Relaxed structures: Cd6STe5

In Cd6STe5, every Cd atom was replaced by Zn or Hg. Each began in the structure of Cd6STe5, and the atoms and the lattice relaxed within its symmetry.

Cd6STe5 (C222), relaxed in PBEsol (our DFT code):
{"group": "C222", "cell": {"a": 6.383, "b": 19.082, "c": 6.382}, "sites": [["Cd", "4k", 0.25, 0.25, 0.2589], ["Cd", "8l", 0.2355, 0.0767, 0.7692], ["S", "2a", 0, 0, 0], ["Te", "2c", 0, 0.5, 0.5], ["Te", "4g", 0, 0.335, 0], ["Te", "4h", 0, 0.1615, 0.5]]}

Cd6STe5 (C222), relaxed in r2SCAN+rVV10 (our DFT code):
{"group": "C222", "cell": {"a": 6.413, "b": 19.161, "c": 6.408}, "sites": [["Cd", "4k", 0.25, 0.25, 0.2594], ["Cd", "8l", 0.2357, 0.0766, 0.7695], ["S", "2a", 0, 0, 0], ["Te", "2c", 0, 0.5, 0.5], ["Te", "4g", 0, 0.3349, 0], ["Te", "4h", 0, 0.1614, 0.5]]}

Cd6STe5 (C222), relaxed in LDA (CP2K):
{"group": "C222", "cell": {"a": 6.347, "b": 18.973, "c": 6.345}, "sites": [["Cd", "4k", 0.25, 0.25, 0.2592], ["Cd", "8l", 0.2359, 0.0768, 0.7691], ["S", "2a", 0, 0, 0], ["Te", "2c", 0, 0.5, 0.5], ["Te", "4g", 0, 0.3348, 0], ["Te", "4h", 0, 0.1615, 0.5]]}

Zn6STe5 (C222), relaxed in PBEsol (our DFT code):
{"group": "C222", "cell": {"a": 5.954, "b": 17.797, "c": 5.951}, "sites": [["S", "2a", 0, 0, 0], ["Te", "2c", 0, 0.5, 0.5], ["Te", "4g", 0, 0.3351, 0], ["Te", "4h", 0, 0.1615, 0.5], ["Zn", "4k", 0.25, 0.25, 0.2596], ["Zn", "8l", 0.2332, 0.0763, 0.7708]]}

Zn6STe5 (C222), relaxed in r2SCAN+rVV10 (our DFT code):
{"group": "C222", "cell": {"a": 5.97, "b": 17.845, "c": 5.965}, "sites": [["S", "2a", 0, 0, 0], ["Te", "2c", 0, 0.5, 0.5], ["Te", "4g", 0, 0.3351, 0], ["Te", "4h", 0, 0.1615, 0.5], ["Zn", "4k", 0.25, 0.25, 0.2594], ["Zn", "8l", 0.2332, 0.0763, 0.7707]]}

Zn6STe5 (C222), relaxed in LDA (CP2K):
{"group": "C222", "cell": {"a": 5.912, "b": 17.676, "c": 5.908}, "sites": [["S", "2a", 0, 0, 0], ["Te", "2c", 0, 0.5, 0.5], ["Te", "4g", 0, 0.3351, 0], ["Te", "4h", 0, 0.1614, 0.5], ["Zn", "4k", 0.25, 0.25, 0.2597], ["Zn", "8l", 0.2329, 0.0762, 0.7711]]}

Hg6STe5 (C222), relaxed in PBEsol (our DFT code):
{"group": "C222", "cell": {"a": 6.406, "b": 19.153, "c": 6.417}, "sites": [["Hg", "4k", 0.25, 0.25, 0.2616], ["Hg", "8l", 0.2379, 0.0771, 0.7696], ["S", "2a", 0, 0, 0], ["Te", "2c", 0, 0.5, 0.5], ["Te", "4g", 0, 0.3342, 0], ["Te", "4h", 0, 0.1613, 0.5]]}

Hg6STe5 (C222), relaxed in LDA (CP2K):
{"group": "C222", "cell": {"a": 6.368, "b": 19.038, "c": 6.38}, "sites": [["Hg", "4k", 0.25, 0.25, 0.2623], ["Hg", "8l", 0.2375, 0.0769, 0.7706], ["S", "2a", 0, 0, 0], ["Te", "2c", 0, 0.5, 0.5], ["Te", "4g", 0, 0.3342, 0], ["Te", "4h", 0, 0.1609, 0.5]]}

Hg6STe5 (C222), held on the lattice of Cd6STe5, relaxed in r2SCAN (our DFT code):
{"group": "C222", "cell": {"a": 6.45, "b": 19.282, "c": 6.447}, "sites": [["Hg", "4k", 0.25, 0.25, 0.2642], ["Hg", "8l", 0.2391, 0.0772, 0.7707], ["S", "2a", 0, 0, 0], ["Te", "2c", 0, 0.5, 0.5], ["Te", "4g", 0, 0.3339, 0], ["Te", "4h", 0, 0.1608, 0.5]]}

Hg6STe5 (C222), held on the lattice of Cd6STe5, relaxed in PBEsol (our DFT code):
{"group": "C222", "cell": {"a": 6.383, "b": 19.082, "c": 6.382}, "sites": [["Hg", "4k", 0.25, 0.25, 0.2625], ["Hg", "8l", 0.2382, 0.0771, 0.7702], ["S", "2a", 0, 0, 0], ["Te", "2c", 0, 0.5, 0.5], ["Te", "4g", 0, 0.334, 0], ["Te", "4h", 0, 0.161, 0.5]]}

Hg6STe5 (C222), held on the lattice of Cd6STe5, relaxed in LDA (CP2K):
{"group": "C222", "cell": {"a": 6.347, "b": 18.971, "c": 6.345}, "sites": [["Hg", "4k", 0.25, 0.25, 0.2632], ["Hg", "8l", 0.2378, 0.0768, 0.7712], ["S", "2a", 0, 0, 0], ["Te", "2c", 0, 0.5, 0.5], ["Te", "4g", 0, 0.3339, 0], ["Te", "4h", 0, 0.1607, 0.5]]}
